Relaxed structures: Sb2Te3

Films of Sb2Te3 with (010) faces were cut to different thicknesses. Each has the bulk's composition, and bare surfaces. The in-plane lattice was held at the bulk's, and all atoms relaxed.

The (010) surface of Sb2Te3 (Immm), 6.3 Å film, relaxed in PBEsol (VASP):
20
Lattice="22.7902 0 0 0 4.3043 0 0 0 16.1265" pbc="T T F"
Te 11.395 0 6.27
Te 0 2.152 6.289
Sb 2.104 0 6.59
Sb 20.687 0 6.59
Te 4.492 2.152 6.641
Te 18.298 2.152 6.641
Sb 6.899 0 6.739
Sb 15.891 0 6.739
Te 9.219 2.152 6.696
Te 13.571 2.152 6.696
Te 2.176 0 9.43
Te 20.614 0 9.43
Sb 4.496 2.152 9.388
Sb 18.294 2.152 9.388
Te 6.903 0 9.485
Te 15.888 0 9.485
Sb 9.292 2.152 9.537
Sb 13.499 2.152 9.537
Te 11.395 0 9.837
Te 0 2.152 9.856

The (010) surface of Sb2Te3 (Immm), 9.4 Å film, relaxed in PBEsol (VASP):
30
Lattice="22.7902 0 0 0 4.3043 0 0 0 19.2529" pbc="T T F"
Sb 2.31 0 6.593
Sb 6.877 0 6.629
Sb 15.914 0 6.629
Sb 20.48 0 6.593
Te 4.424 2.152 6.63
Te 8.917 2.152 6.627
Te 13.873 2.152 6.627
Te 18.367 2.152 6.63
Te 11.395 0 6.681
Te 0 2.152 6.698
Te 2.369 0 9.626
Te 6.832 0 9.626
Te 11.395 0 9.626
Te 15.958 0 9.626
Te 20.422 0 9.626
Te 0 2.152 9.626
Sb 4.584 2.152 9.626
Sb 9.128 2.152 9.626
Sb 13.662 2.152 9.626
Sb 18.206 2.152 9.626
Sb 6.877 0 12.624
Te 11.395 0 12.572
Sb 15.914 0 12.624
Te 0 2.152 12.555
Te 4.424 2.152 12.623
Te 8.917 2.152 12.626
Te 13.873 2.152 12.626
Te 18.367 2.152 12.623
Sb 2.31 0 12.66
Sb 20.48 0 12.66

The (010) surface of Sb2Te3 (Immm), 12.5 Å film, relaxed in PBEsol (VASP):
40
Lattice="22.7902 0 0 0 4.3043 0 0 0 22.3794" pbc="T T F"
Te 11.395 0 6.348
Sb 6.808 0 6.523
Sb 15.982 0 6.523
Te 9.004 2.152 6.528
Te 13.786 2.152 6.528
Te 4.469 2.152 6.736
Te 18.321 2.152 6.736
Sb 2.213 0 6.803
Sb 20.577 0 6.803
Te 0 2.152 6.784
Te 6.903 0 9.445
Te 11.395 0 9.415
Te 15.887 0 9.445
Sb 9.138 2.152 9.435
Sb 13.652 2.152 9.435
Te 2.43 0 9.715
Te 20.36 0 9.715
Sb 4.616 2.152 9.677
Sb 18.174 2.152 9.677
Te 0 2.152 9.977
Te 11.395 0 12.402
Sb 6.779 0 12.702
Sb 16.011 0 12.702
Te 8.965 2.152 12.664
Te 13.825 2.152 12.664
Sb 2.257 0 12.944
Sb 20.533 0 12.944
Te 4.492 2.152 12.935
Te 18.298 2.152 12.935
Te 0 2.152 12.965
Te 6.926 0 15.643
Te 11.395 0 15.595
Te 15.864 0 15.643
Sb 9.182 2.152 15.577
Sb 13.608 2.152 15.577
Te 2.391 0 15.852
Te 20.399 0 15.852
Sb 4.587 2.152 15.857
Sb 18.203 2.152 15.857
Te 0 2.152 16.032
